Computed properties of Y2FeAlO6 (P4/mmm)

Y2FeAlO6 was derived from La2FeAlO6 (P4/mmm; itself made from LaAlO3 by substitution) by replacing La by Y.

How was it computed?
PBE: plane-wave DFT (VASP), gave the structure
PET-OMat-S: machine-learned potential, relaxed for itself

Computing times, on virtual CPUs of a shared server
Method | k-points | One run
PBE (VASP) | 9×9×5 | 1.9 min on 6 CPUs
PET-OMat-S | n/a | under 1 s on 1 CPU
One run is the wall time to compute the 10-atom cell from scratch, at fixed geometry with those k-points, plus any analysis of its bands, orbitals and charges, which differs between methods.

A machine-learned potential finds that this structure, once disturbed, distorts and gains at least 209 meV per atom. The density of states is a broadened average over interpolated bands, and can be 20% or more from the value at the Fermi level itself. In a related crystal, the spin moment per atom still moved on a denser k-mesh. PBE often misses the gap of magnetic compounds like this one. The spins were started parallel, and another order may lie lower.

What does the calculation predict?
Property | Method and value
Formation energy (eV/atom) | PBE gives −2.684
Spin moment per atom (μB) | PBE gives 0.22
Volume per atom (Å³) | PBE gives 10.46, PET-OMat-S gives 10.53
Density of states at E_F (states/eV per atom) | PBE gives 0.25

It has no band gap in PBE, and the states at the Fermi level are mainly Fe d.

What is known of its stability?
At 0 K, PET-OMat-S finds it unstable, with imaginary vibration at the zone centre (down to 135i cm⁻¹).

Where are the atoms?
data_Y2FeAlO6
_symmetry_space_group_name_H-M 'P4/mmm'
_symmetry_Int_Tables_number 123
_cell_length_a 3.729
_cell_length_b 3.729
_cell_length_c 7.522
_cell_angle_alpha 90
_cell_angle_beta 90
_cell_angle_gamma 90
loop_
_atom_site_label
_atom_site_fract_x
_atom_site_fract_y
_atom_site_fract_z
O1 0 0.5 0
O2 0 0 0.2461
O3 0 0.5 0.5
Al1 0 0 0
Fe1 0 0 0.5
Y1 0.5 0.5 0.2496